Crystal record: WHfTe3S (Cm)

This crystal was derived from WVTe4 (Cm) by replacing V by Hf, then replacing 25% of the Te by S in an ordered pattern.

Structure relaxed by r2SCAN+rVV10 in our DFT code. Also run on that structure: the hybrid HSE06 (our DFT code) and LDA (VASP). Relaxed separately: rVV10 (our DFT code).

Computing times, on virtual CPUs of a shared AMD EPYC server
Method | k-points | One run
r2SCAN+rVV10 (our DFT code) | 11×7×11 | 2.8 min on 2 CPUs
rVV10 (our DFT code) | 11×7×11 | 3.4 min on 1 CPU
LDA (VASP) | 11×7×11 | not given
HSE06 (our DFT code) | 9×6×9 | 1.7 min on 12 CPUs
One run is the wall time to compute the 6-atom cell from scratch, at fixed geometry with those k-points, plus any analysis of its bands, orbitals and charges, which differs between methods.

An atom moved by 0.8 Å as the cell relaxed, so its bonds may not be those that it was built with. The formation energy's elemental references include the S8 molecule. HSE06 tends to make a metal's bands too wide and its moments too large, so a GGA is often nearer to measurement. The density of states is a broadened average over interpolated bands, and can be 20% or more from the value at the Fermi level itself.

The crystal is monoclinic (Cm). Its primitive cell in POSCAR format:
WHfTe3S
1.0
0 3.5333 0
-2.3731 0 6.1608
7.5562 -1.7666 -1.1277
Hf S Te W
1 1 3 1
Direct
0.999 0.8714 0.998
0.8853 0.4437 0.7707
0.6524 0.9237 0.3048
0.3778 0.9787 0.7556
0.1191 0.3917 0.2381
0.4981 0.4772 0.9962

At 0 K, rVV10 finds no imaginary vibration at the zone centre.

Property | Method and value
Formation energy (eV/atom) | r2SCAN+rVV10 gives −0.538, rVV10 gives −0.419
Volume per atom (Å³) | r2SCAN+rVV10 gives 25.84, rVV10 gives 26.63
Bulk modulus (GPa) | r2SCAN+rVV10 gives 32, rVV10 gives 38
Density of states within 0.4 eV of E_F (states/eV per atom) | r2SCAN+rVV10 gives 0.55, HSE06 gives 0.43, rVV10 gives 0.63, LDA gives 0.60
Shear modulus (GPa) | r2SCAN+rVV10 gives 19, rVV10 gives 20

It has no band gap in r2SCAN+rVV10, and the states at the Fermi level are mainly W d, Te p and Hf d. It has none in HSE06 either.